Relaxed structures: In2GaP2As

In In2GaP2As, every P atom was replaced by N or Sb. Each began in the structure of In2GaP2As, and the atoms and the lattice relaxed within its symmetry.

In2GaP2As (P3m1), relaxed in PBE+D3(BJ) (CP2K):
{"group": "P3m1", "cell": {"a": 4.115, "c": 20.409}, "sites": [["As", "1b", "1/3", "2/3", 0.0487], ["As", "1c", "2/3", "1/3", 0.8689], ["Ga", "1b", "1/3", "2/3", 0.1697], ["Ga", "1b", "1/3", "2/3", 0.8298], ["In", "1b", "1/3", "2/3", 0.4997], ["In", "1c", "2/3", "1/3", 0.3301], ["In", "1c", "2/3", "1/3", 0.6691], ["In", "1c", "2/3", "1/3", 0.9985], ["P", "1b", "1/3", "2/3", 0.3743], ["P", "1b", "1/3", "2/3", 0.7133], ["P", "1c", "2/3", "1/3", 0.204], ["P", "1c", "2/3", "1/3", 0.5438]]}

In2GaN2As (P3m1), relaxed in PBEsol (VASP):
{"group": "P3m1", "cell": {"a": 3.641, "c": 18.391}, "sites": [["As", "1b", "1/3", "2/3", 0.0687], ["As", "1c", "2/3", "1/3", 0.8521], ["Ga", "1b", "1/3", "2/3", 0.2051], ["Ga", "1b", "1/3", "2/3", 0.794], ["In", "1b", "1/3", "2/3", 0.5005], ["In", "1c", "2/3", "1/3", 0.3486], ["In", "1c", "2/3", "1/3", 0.6528], ["In", "1c", "2/3", "1/3", 0.9927], ["N", "1b", "1/3", "2/3", 0.3822], ["N", "1b", "1/3", "2/3", 0.6892], ["N", "1c", "2/3", "1/3", 0.2288], ["N", "1c", "2/3", "1/3", 0.5354]]}

In2GaN2As (P3m1), relaxed in PBE+D3(BJ) (CP2K):
{"group": "P3m1", "cell": {"a": 3.676, "c": 18.548}, "sites": [["As", "1b", "1/3", "2/3", 0.0681], ["As", "1c", "2/3", "1/3", 0.8522], ["Ga", "1b", "1/3", "2/3", 0.2046], ["Ga", "1b", "1/3", "2/3", 0.7948], ["In", "1b", "1/3", "2/3", 0.5005], ["In", "1c", "2/3", "1/3", 0.348], ["In", "1c", "2/3", "1/3", 0.6533], ["In", "1c", "2/3", "1/3", 0.9926], ["N", "1b", "1/3", "2/3", 0.3821], ["N", "1b", "1/3", "2/3", 0.6897], ["N", "1c", "2/3", "1/3", 0.2282], ["N", "1c", "2/3", "1/3", 0.5357]]}

In2GaSb2As (P3m1), relaxed in PBEsol (VASP):
{"group": "P3m1", "cell": {"a": 4.401, "c": 21.84}, "sites": [["As", "1b", "1/3", "2/3", 0.0388], ["As", "1c", "2/3", "1/3", 0.8789], ["Ga", "1b", "1/3", "2/3", 0.1519], ["Ga", "1b", "1/3", "2/3", 0.8483], ["In", "1b", "1/3", "2/3", 0.4985], ["In", "1c", "2/3", "1/3", 0.0007], ["In", "1c", "2/3", "1/3", 0.3202], ["In", "1c", "2/3", "1/3", 0.6768], ["Sb", "1b", "1/3", "2/3", 0.3702], ["Sb", "1b", "1/3", "2/3", 0.7261], ["Sb", "1c", "2/3", "1/3", 0.1914], ["Sb", "1c", "2/3", "1/3", 0.5482]]}

In2GaSb2As (P3m1), relaxed in PBE+D3(BJ) (CP2K):
{"group": "P3m1", "cell": {"a": 4.431, "c": 22.034}, "sites": [["As", "1b", "1/3", "2/3", 0.0387], ["As", "1c", "2/3", "1/3", 0.879], ["Ga", "1b", "1/3", "2/3", 0.1515], ["Ga", "1b", "1/3", "2/3", 0.8486], ["In", "1b", "1/3", "2/3", 0.4984], ["In", "1c", "2/3", "1/3", 0.0006], ["In", "1c", "2/3", "1/3", 0.32], ["In", "1c", "2/3", "1/3", 0.6769], ["Sb", "1b", "1/3", "2/3", 0.3702], ["Sb", "1b", "1/3", "2/3", 0.7264], ["Sb", "1c", "2/3", "1/3", 0.1913], ["Sb", "1c", "2/3", "1/3", 0.5484]]}
